Relaxed structures: Mo3SnS8

In Mo3SnS8, every Mo atom was replaced by Zr, Nb or W. Each began in the structure of Mo3SnS8, and the atoms and the lattice relaxed within its symmetry.

Zr3SnS8 (Imm2), unstable to distortion according to a learned potential, relaxed in PBE+D3(BJ):
{"group": "Imm2", "cell": {"a": 3.569, "b": 23.944, "c": 6.117}, "sites": [["S", "4d", 0, 0.0668, 0.3255], ["S", "4d", 0, 0.1826, 0.6556], ["S", "4d", 0, 0.3129, 0.6784], ["S", "4d", 0, 0.4327, 0.3381], ["Sn", "2a", 0, 0, 0.6693], ["Zr", "2b", 0, 0.5, 0.67], ["Zr", "4d", 0, 0.2575, 0.3328]]}

Zr3SnS8 (Imm2), held on the lattice of Mo3SnS8, relaxed in PBE+D3(BJ):
{"group": "Imm2", "cell": {"a": 3.227, "b": 23.828, "c": 5.797}, "sites": [["S", "4d", 0, 0.0703, 0.6654], ["S", "4d", 0, 0.1811, 0.3417], ["S", "4d", 0, 0.3186, 0.3411], ["S", "4d", 0, 0.4293, 0.654], ["Sn", "2a", 0, 0, 0.3313], ["Zr", "2b", 0, 0.5, 0.3284], ["Zr", "4d", 0, 0.2505, 0.6679]]}
